Relaxed structures: CsKCl2

One point defect at a time was put into CsKCl2: Cl vacancy (7-fold site); Cs-on-K antisite. The perfect cell has 32 atoms. Its lattice was held, and the atoms relaxed.

CsKCl2 (P21/m), relaxed in PBEsol (VASP):
{"group": "P2_1/m", "cell": {"a": 4.29, "b": 6.008, "c": 10.958, "beta": 101.29}, "sites": [["Cl", "2e", 0.0612, 0.25, 0.1226], ["Cl", "2e", 0.1984, 0.75, 0.3965], ["Cs", "2e", 0.4333, 0.25, 0.8667], ["K", "2e", 0.2001, 0.25, 0.4006]]}

A neutral Cl vacancy (7-fold site) in CsKCl2 (P21/m), 32-atom cell, spin-polarized, relaxed in PBEsol (VASP):
31
Lattice="-8.5799 0 6.0081 -8.5799 0 -6.0081 -2.145 -10.7461 6.0081" pbc="T T T"
Cl -8.597 -1.297 -4.506
Cs -10.678 -1.455 -1.635
K -10.734 -6.42 -1.5
Cl -8.569 -4.275 -1.503
Cs -6.477 -1.448 -1.365
Cs -12.866 -9.285 1.502
Cs -8.62 -9.298 1.502
Cl -14.988 -6.526 1.502
Cl -10.766 -6.502 1.502
Cl -6.47 -6.487 1.502
K -8.653 -4.294 1.502
K -4.304 -4.323 1.502
K -12.882 -4.236 1.502
Cl -8.535 -1.292 1.502
Cl -4.283 -1.31 1.502
Cl -6.429 -9.482 4.427
Cs -6.477 -1.448 4.369
Cl -10.725 -9.414 4.514
K -15.013 -6.467 4.511
K -6.433 -6.467 4.501
K -10.734 -6.42 4.504
Cl -12.889 -4.26 4.52
Cl -8.569 -4.275 4.507
Cl -4.309 -4.26 4.492
Cl -15.009 -9.482 4.585
Cs -10.678 -1.455 4.639
Cs -12.828 -9.301 7.51
Cs -8.576 -9.271 7.51
Cl -10.693 -6.463 7.51
K -8.497 -4.293 7.51
Cl -10.725 -9.414 10.506

A neutral Cs-on-K antisite in CsKCl2 (P21/m), 32-atom cell, relaxed in PBEsol (VASP):
32
Lattice="-8.5799 0 6.0081 -8.5799 0 -6.0081 -2.145 -10.7461 6.0081" pbc="T T T"
Cl -8.551 -1.327 -4.506
K -10.7 -6.454 -1.512
Cl -8.574 -4.252 -1.502
Cs -10.72 -1.41 -1.519
Cs -6.437 -1.408 -1.466
Cs -12.885 -9.324 1.502
Cs -8.581 -9.304 1.502
Cl -15.175 -6.592 1.502
Cl -10.613 -6.571 1.502
Cl -6.426 -6.511 1.502
K -8.533 -4.324 1.502
K -4.29 -4.321 1.502
Cs -12.908 -4.239 1.502
Cl -8.605 -1.344 1.502
Cl -4.288 -1.325 1.502
Cl -12.833 -1.084 1.502
Cl -4.286 -4.28 4.369
Cl -15.009 -9.43 4.454
Cl -10.729 -9.436 4.514
K -15.034 -6.459 4.513
K -10.7 -6.454 4.516
K -6.454 -6.459 4.499
Cl -8.574 -4.252 4.506
Cs -10.72 -1.41 4.523
Cs -6.437 -1.408 4.47
Cl -6.429 -9.43 4.558
Cl -12.866 -4.28 4.643
Cs -12.827 -9.263 7.51
Cs -8.606 -9.346 7.51
Cl -10.722 -6.498 7.51
K -8.635 -4.309 7.51
Cl -10.729 -9.436 10.506
